Relaxed structures: SrGaGeH

In SrGaGeH, every Ge atom was replaced by Si or Sn. Each began in the structure of SrGaGeH, and the atoms and the lattice relaxed within its symmetry.

SrGaGeH (P3m1), relaxed in PBE (GPAW):
{"group": "P3m1", "cell": {"a": 4.265, "c": 5.033}, "sites": [["Ga", "1a", 0, 0, 0.5563], ["Ge", "1b", "1/3", "2/3", 0.4361], ["H", "1a", 0, 0, 0.9145], ["Sr", "1c", "2/3", "1/3", 0.9988]]}

SrGaGeH (P3m1), relaxed in LAK (VASP):
{"group": "P3m1", "cell": {"a": 4.266, "c": 5.101}, "sites": [["Ga", "1a", 0, 0, 0.5607], ["Ge", "1b", "1/3", "2/3", 0.4393], ["H", "1a", 0, 0, 0.9039], ["Sr", "1c", "2/3", "1/3", 0.0018]]}

SrGaGeH (P3m1), relaxed in PW91 (SIESTA):
{"group": "P3m1", "cell": {"a": 4.269, "c": 5.03}, "sites": [["Ga", "1a", 0, 0, 0.56], ["Ge", "1b", "1/3", "2/3", 0.4329], ["H", "1a", 0, 0, 0.9117], ["Sr", "1c", "2/3", "1/3", 0.001]]}

SrGaSiH (P3m1), relaxed in PBE (GPAW):
{"group": "P3m1", "cell": {"a": 4.211, "c": 5.008}, "sites": [["Ga", "1a", 0, 0, 0.5497], ["H", "1a", 0, 0, 0.9112], ["Si", "1b", "1/3", "2/3", 0.4448], ["Sr", "1c", "2/3", "1/3", 0.9999]]}

SrGaSiH (P3m1), relaxed in PW91 (SIESTA):
{"group": "P3m1", "cell": {"a": 4.207, "c": 5.017}, "sites": [["Ga", "1a", 0, 0, 0.5536], ["H", "1a", 0, 0, 0.908], ["Si", "1b", "1/3", "2/3", 0.4425], ["Sr", "1c", "2/3", "1/3", 0.0015]]}

SrGaSnH (P3m1), relaxed in PBE (GPAW):
{"group": "P3m1", "cell": {"a": 4.485, "c": 5.192}, "sites": [["Ga", "1a", 0, 0, 0.576], ["H", "1a", 0, 0, 0.9203], ["Sn", "1b", "1/3", "2/3", 0.4312], ["Sr", "1c", "2/3", "1/3", 0.9781]]}

SrGaSnH (P3m1), relaxed in LAK (VASP):
{"group": "P3m1", "cell": {"a": 4.515, "c": 5.317}, "sites": [["Ga", "1a", 0, 0, 0.5842], ["H", "1a", 0, 0, 0.911], ["Sn", "1b", "1/3", "2/3", 0.4351], ["Sr", "1c", "2/3", "1/3", 0.9752]]}

SrGaSnH (P3m1), relaxed in PW91 (SIESTA):
{"group": "P3m1", "cell": {"a": 4.494, "c": 5.198}, "sites": [["Ga", "1a", 0, 0, 0.5801], ["H", "1a", 0, 0, 0.9188], ["Sn", "1b", "1/3", "2/3", 0.4287], ["Sr", "1c", "2/3", "1/3", 0.9779]]}

SrGaSnH (P3m1), held on the lattice of SrGaGeH, relaxed in PBE (GPAW):
{"group": "P3m1", "cell": {"a": 4.265, "c": 5.033}, "sites": [["Ga", "1a", 0, 0, 0.5772], ["H", "1a", 0, 0, 0.929], ["Sn", "1b", "1/3", "2/3", 0.4238], ["Sr", "1c", "2/3", "1/3", 0.9756]]}

SrGaSnH (P3m1), held on the lattice of SrGaGeH, relaxed in LAK (VASP):
{"group": "P3m1", "cell": {"a": 4.266, "c": 5.101}, "sites": [["Ga", "1a", 0, 0, 0.5823], ["H", "1a", 0, 0, 0.9191], ["Sn", "1b", "1/3", "2/3", 0.4274], ["Sr", "1c", "2/3", "1/3", 0.9768]]}

SrGaSnH (P3m1), held on the lattice of SrGaGeH, relaxed in PW91 (SIESTA):
{"group": "P3m1", "cell": {"a": 4.269, "c": 5.031}, "sites": [["Ga", "1a", 0, 0, 0.5821], ["H", "1a", 0, 0, 0.9271], ["Sn", "1b", "1/3", "2/3", 0.4211], ["Sr", "1c", "2/3", "1/3", 0.9753]]}
